Trigonal As4S4TeSe from first principles

As4S4TeSe was modelled from As2S2Se (R-3m) by making a 1 + 1 superlattice of Se and Te (0001) planes (on the ordered crystal's own axes).

Method
We optimised the atoms and lattice with plane-wave HSE06+D3 in VASP, keeping the symmetry. For comparison we relaxed it with r2SCAN+D3(BJ) (VASP) and the machine-learned potential SevenNet-l3i5+D3(BJ).

Computing times, on virtual CPUs of a shared Intel Xeon server
Method | k-points | One run
HSE06+D3 (VASP) | 4×4×4 | 6.2 min on 16 CPUs
r2SCAN+D3(BJ) (VASP) | 7×7×7 | 3.4 min on 2 CPUs
r2SCAN+rVV10 (VASP) | 7×7×7 | 16 min on 1 CPU
RS-DDH (VASP) | 4×4×4 | 3.7 min on 16 CPUs
SevenNet-l3i5+D3(BJ) | n/a | under 1 s on 1 CPU
One run is the wall time to compute the 10-atom cell from scratch, at fixed geometry with those k-points, plus any analysis of its bands, orbitals and charges, which differs between methods. One run of RS-DDH (VASP) leaves out the run for its permittivity. Semilocal runs correct the energies, forces and stresses of HSE06+D3 (VASP) for a coarse k-mesh, and a single run's time leaves them out.

A machine-learned potential finds that this structure, once disturbed, distorts and gains at least 25 meV per atom. Spin-orbit coupling is left out of the properties listed below, though the crystal holds Te. The formation energy's elemental references include the S8 molecule. HSE06+D3 (VASP): In tests on layered crystals, this functional mostly had a layer's own lattice within 1%, but put the layers 2 to 3% too far apart. The HSE06+D3 k-mesh is coarse, which can put its gap about 0.05 eV off. A review of the runs doubts the band gap from RS-DDH (VASP), as the step to a band edge, which was taken from another method's bands, may not hold here.

Properties
Property | HSE06+D3 | r2SCAN+D3(BJ) | SevenNet-l3i5+D3(BJ)
Band gap (eV) | 1.07 | 0.73 | n/a
Formation energy (eV/atom) | n/a | −0.032 | −0.094
Volume per atom (Å³) | 21.91 | 21.84 | 21.05
Harmonic-mean electron mass (m_e) | n/a | 0.208 | n/a
Harmonic-mean hole mass (m_e) | n/a | 0.51 | n/a

In HSE06+D3 the conduction edge is mainly As p. LDA in the program VASP disagrees on the band gap, giving 0.41 eV. Local-orbital PBEsol+D3 in the program SIESTA disagrees on the harmonic-mean hole mass, giving 0.70 m_e.

Stability
At 0 K, SevenNet-l3i5+D3(BJ) finds it unstable against strain.

Structure
data_As4S4TeSe
_symmetry_space_group_name_H-M 'R-3m'
_symmetry_Int_Tables_number 166
_cell_length_a 3.682
_cell_length_b 3.682
_cell_length_c 56.004
_cell_angle_alpha 90
_cell_angle_beta 90
_cell_angle_gamma 120
loop_
_atom_site_label
_atom_site_fract_x
_atom_site_fract_y
_atom_site_fract_z
S1 0 0 0.1118
S2 0 0 0.3916
As1 0 0 0.2981
As2 0 0 0.1983
Te1 0 0 0
Se1 0 0 0.5